Relaxed structures: YLuSe2F2

In YLuSe2F2, one Lu atom in 4 was replaced by Ca, Zr or Hf. All runs used one cell of 24 atoms, in which the atoms and the lattice relaxed.

Ca substituting for Lu in YLuSe2F2 (R-3m), 1 in 4, relaxed in PBE:
{"group": "R-3m", "cell": {"a": 8.073, "c": 26.967}, "sites": [["Ca", "3a", 0, 0, 0], ["F", "6c", 0, 0, 0.1771], ["F", "18h", 0.0016, 0.5008, 0.1804], ["Lu", "9e", 0, 0.5, 0], ["Se", "6c", 0, 0, 0.3918], ["Se", "18h", 0.0122, 0.5061, 0.3927], ["Y", "3b", 0, 0, 0.5], ["Y", "9d", 0, 0.5, 0.5]]}

Zr substituting for Lu in YLuSe2F2 (R-3m), 1 in 4, spin-polarized, relaxed in PBE:
{"group": "R-3m", "cell": {"a": 8.006, "c": 26.785}, "sites": [["F", "6c", 0, 0, 0.1826], ["F", "18h", 0.0008, 0.5004, 0.8192], ["Lu", "9e", 0, 0.5, 0], ["Se", "6c", 0, 0, 0.3921], ["Se", "18h", 0.0078, 0.5039, 0.6085], ["Y", "3b", 0, 0, 0.5], ["Y", "9d", 0, 0.5, 0.5], ["Zr", "3a", 0, 0, 0]]}

Hf substituting for Lu in YLuSe2F2 (R-3m), 1 in 4, spin-polarized, relaxed in PBE:
{"group": "R-3m", "cell": {"a": 7.997, "c": 26.755}, "sites": [["F", "6c", 0, 0, 0.1834], ["F", "18h", 0.0012, 0.5006, 0.8192], ["Hf", "3a", 0, 0, 0], ["Lu", "9e", 0, 0.5, 0], ["Se", "6c", 0, 0, 0.3922], ["Se", "18h", 0.0106, 0.5053, 0.6087], ["Y", "3b", 0, 0, 0.5], ["Y", "9d", 0, 0.5, 0.5]]}
